Relaxed structures: Co3Sn2S2

One point defect at a time was put into Co3Sn2S2: S vacancy; Sn vacancy (8-fold site). The perfect cell has 28 atoms. Its lattice was held, and the atoms relaxed.

Co3Sn2S2 (R-3m), spin-polarized, relaxed in PBEsol (VASP):
{"group": "R-3m", "cell": {"a": 5.29, "c": 12.98}, "sites": [["Co", "9d", 0, 0.5, 0.5], ["S", "6c", 0, 0, 0.2817], ["Sn", "3a", 0, 0, 0], ["Sn", "3b", 0, 0, 0.5]]}

A neutral S vacancy in Co3Sn2S2 (R-3m), 28-atom cell, spin-polarized, relaxed in PBEsol (VASP):
{"group": "R3m", "cell": {"a": 10.581, "c": 12.98}, "sites": [["Co", "9b", 0.0843, 0.1687, 0.1686], ["Co", "9b", 0.1585, 0.0792, 0.8359], ["Co", "18c", 0.0004, 0.2494, 0.5011], ["S", "3a", 0, 0, 0.2819], ["S", "9b", 0.167, 0.334, 0.0524], ["S", "9b", 0.169, 0.3381, 0.6134], ["Sn", "3a", 0, 0, 0.0034], ["Sn", "3a", 0, 0, 0.49], ["Sn", "9b", 0.0049, 0.5024, 0.4945], ["Sn", "9b", 0.1735, 0.347, 0.3352]]}

A neutral Sn vacancy (8-fold site) in Co3Sn2S2 (R-3m), 28-atom cell, spin-polarized, relaxed in PBEsol (VASP):
{"group": "R-3m", "cell": {"a": 10.581, "c": 12.98}, "sites": [["Co", "18g", 0, 0.2589, 0.5], ["Co", "18h", 0.0821, 0.1642, 0.1638], ["S", "6c", 0, 0, 0.2827], ["S", "18h", 0.0057, 0.5029, 0.2803], ["Sn", "3a", 0, 0, 0], ["Sn", "9d", 0, 0.5, 0.5], ["Sn", "9e", 0, 0.5, 0]]}
